Relaxed structures: VWGe2Si2

One point defect at a time was put into VWGe2Si2: Ge-on-V antisite; Si-on-W antisite; V-on-W antisite. The perfect cell has 36 atoms. Its lattice was held, and the atoms relaxed.

VWGe2Si2 (Amm2), relaxed in PBE:
{"group": "Amm2", "cell": {"a": 4.6, "b": 4.604, "c": 8.059}, "sites": [["Ge", "2a", 0, 0, 0.6681], ["Ge", "2b", 0.5, 0, 0.1624], ["Si", "2a", 0, 0, 0.3375], ["Si", "2b", 0.5, 0, 0.8392], ["V", "2a", 0, 0, 0.9968], ["W", "2b", 0.5, 0, 0.4959]]}

A neutral Ge-on-V antisite in VWGe2Si2 (Amm2), 36-atom cell, relaxed in r2SCAN:
{"group": "Imm2", "cell": {"a": 9.142, "b": 13.726, "c": 7.977}, "sites": [["Ge", "2a", 0, 0, 0.0024], ["Ge", "2a", 0, 0, 0.6591], ["Ge", "2b", 0, 0.5, 0.1641], ["Ge", "4c", 0.2354, 0.5, 0.6648], ["Ge", "4d", 0, 0.1774, 0.1711], ["Ge", "4d", 0, 0.3343, 0.6671], ["Ge", "8e", 0.2499, 0.333, 0.1619], ["Si", "2a", 0, 0, 0.3473], ["Si", "2b", 0, 0.5, 0.8411], ["Si", "4c", 0.2363, 0.5, 0.337], ["Si", "4d", 0, 0.1764, 0.8349], ["Si", "4d", 0, 0.3355, 0.338], ["Si", "8e", 0.2497, 0.3332, 0.8385], ["V", "2b", 0, 0.5, 0.4961], ["V", "4d", 0, 0.1672, 0.497], ["V", "4d", 0, 0.335, 0.9968], ["W", "4c", 0.2483, 0, 0.4958], ["W", "8e", 0.2486, 0.1658, 0.9958]]}

A neutral Ge-on-V antisite in VWGe2Si2 (Amm2), 36-atom cell, relaxed in PBE:
{"group": "Imm2", "cell": {"a": 9.2, "b": 13.812, "c": 8.059}, "sites": [["Ge", "2a", 0, 0, 0.0025], ["Ge", "2a", 0, 0, 0.6599], ["Ge", "2b", 0, 0.5, 0.1645], ["Ge", "4c", 0.2364, 0.5, 0.6651], ["Ge", "4d", 0, 0.1764, 0.1718], ["Ge", "4d", 0, 0.3344, 0.6676], ["Ge", "8e", 0.2499, 0.333, 0.162], ["Si", "2a", 0, 0, 0.3476], ["Si", "2b", 0, 0.5, 0.8414], ["Si", "4c", 0.2372, 0.5, 0.3366], ["Si", "4d", 0, 0.1756, 0.8345], ["Si", "4d", 0, 0.3354, 0.3381], ["Si", "8e", 0.2496, 0.3331, 0.8387], ["V", "2b", 0, 0.5, 0.4957], ["V", "4d", 0, 0.1675, 0.4967], ["V", "4d", 0, 0.3349, 0.9964], ["W", "4c", 0.2487, 0, 0.4953], ["W", "8e", 0.2489, 0.1659, 0.9954]]}

A neutral Si-on-W antisite in VWGe2Si2 (Amm2), 36-atom cell, relaxed in r2SCAN:
{"group": "Imm2", "cell": {"a": 9.142, "b": 13.726, "c": 7.977}, "sites": [["Ge", "2a", 0, 0, 0.4083], ["Ge", "2b", 0, 0.5, 0.9115], ["Ge", "4c", 0.246, 0.5, 0.4195], ["Ge", "4d", 0, 0.1689, 0.9126], ["Ge", "4d", 0, 0.3335, 0.412], ["Ge", "8e", 0.2492, 0.3324, 0.9181], ["Si", "2a", 0, 0, 0.0957], ["Si", "2a", 0, 0, 0.7434], ["Si", "2b", 0, 0.5, 0.5901], ["Si", "4c", 0.2447, 0.5, 0.0869], ["Si", "4d", 0, 0.1708, 0.5886], ["Si", "4d", 0, 0.3335, 0.0886], ["Si", "8e", 0.2493, 0.3328, 0.5868], ["V", "4c", 0.2482, 0, 0.2476], ["V", "8e", 0.2471, 0.1648, 0.7472], ["W", "2b", 0, 0.5, 0.2458], ["W", "4d", 0, 0.1668, 0.2462], ["W", "4d", 0, 0.3337, 0.7462]]}

A neutral Si-on-W antisite in VWGe2Si2 (Amm2), 36-atom cell, relaxed in PBE:
{"group": "Imm2", "cell": {"a": 9.2, "b": 13.812, "c": 8.059}, "sites": [["Ge", "2a", 0, 0, 0.4083], ["Ge", "2b", 0, 0.5, 0.9117], ["Ge", "4c", 0.2466, 0.5, 0.4199], ["Ge", "4d", 0, 0.1683, 0.9126], ["Ge", "4d", 0, 0.3336, 0.4122], ["Ge", "8e", 0.2492, 0.3323, 0.9185], ["Si", "2a", 0, 0, 0.0963], ["Si", "2a", 0, 0, 0.7411], ["Si", "2b", 0, 0.5, 0.5902], ["Si", "4c", 0.2444, 0.5, 0.0869], ["Si", "4d", 0, 0.1709, 0.5884], ["Si", "4d", 0, 0.3334, 0.0887], ["Si", "8e", 0.2492, 0.3327, 0.5874], ["V", "4c", 0.2484, 0, 0.2474], ["V", "8e", 0.2475, 0.1649, 0.7469], ["W", "2b", 0, 0.5, 0.2454], ["W", "4d", 0, 0.1671, 0.2458], ["W", "4d", 0, 0.3338, 0.7459]]}

A neutral V-on-W antisite in VWGe2Si2 (Amm2), 36-atom cell, relaxed in r2SCAN:
{"group": "Imm2", "cell": {"a": 9.142, "b": 13.726, "c": 7.977}, "sites": [["Ge", "2a", 0, 0, 0.4164], ["Ge", "2b", 0, 0.5, 0.9129], ["Ge", "4c", 0.2465, 0, 0.9159], ["Ge", "4d", 0, 0.1639, 0.9104], ["Ge", "4d", 0, 0.3331, 0.4126], ["Ge", "8e", 0.2498, 0.3332, 0.9178], ["Si", "2a", 0, 0, 0.0892], ["Si", "2b", 0, 0.5, 0.5878], ["Si", "4c", 0.2478, 0, 0.5888], ["Si", "4d", 0, 0.1648, 0.5905], ["Si", "4d", 0, 0.3328, 0.0882], ["Si", "8e", 0.2498, 0.3333, 0.5868], ["V", "2a", 0, 0, 0.7468], ["V", "4c", 0.2497, 0, 0.2473], ["V", "8e", 0.2498, 0.1666, 0.7473], ["W", "2b", 0, 0.5, 0.2464], ["W", "4d", 0, 0.1666, 0.2464], ["W", "4d", 0, 0.3332, 0.7464]]}

A neutral V-on-W antisite in VWGe2Si2 (Amm2), 36-atom cell, relaxed in PBE:
{"group": "Imm2", "cell": {"a": 9.2, "b": 13.812, "c": 8.059}, "sites": [["Ge", "2a", 0, 0, 0.4166], ["Ge", "2b", 0, 0.5, 0.913], ["Ge", "4c", 0.2464, 0, 0.9161], ["Ge", "4d", 0, 0.1639, 0.9105], ["Ge", "4d", 0, 0.3331, 0.4127], ["Ge", "8e", 0.2498, 0.3332, 0.9181], ["Si", "2a", 0, 0, 0.0897], ["Si", "2b", 0, 0.5, 0.5879], ["Si", "4c", 0.248, 0, 0.5892], ["Si", "4d", 0, 0.165, 0.5907], ["Si", "4d", 0, 0.3328, 0.0883], ["Si", "8e", 0.2498, 0.3333, 0.5872], ["V", "2a", 0, 0, 0.7463], ["V", "4c", 0.2498, 0, 0.2468], ["V", "8e", 0.2497, 0.1666, 0.7468], ["W", "2b", 0, 0.5, 0.2459], ["W", "4d", 0, 0.1666, 0.2459], ["W", "4d", 0, 0.3333, 0.746]]}
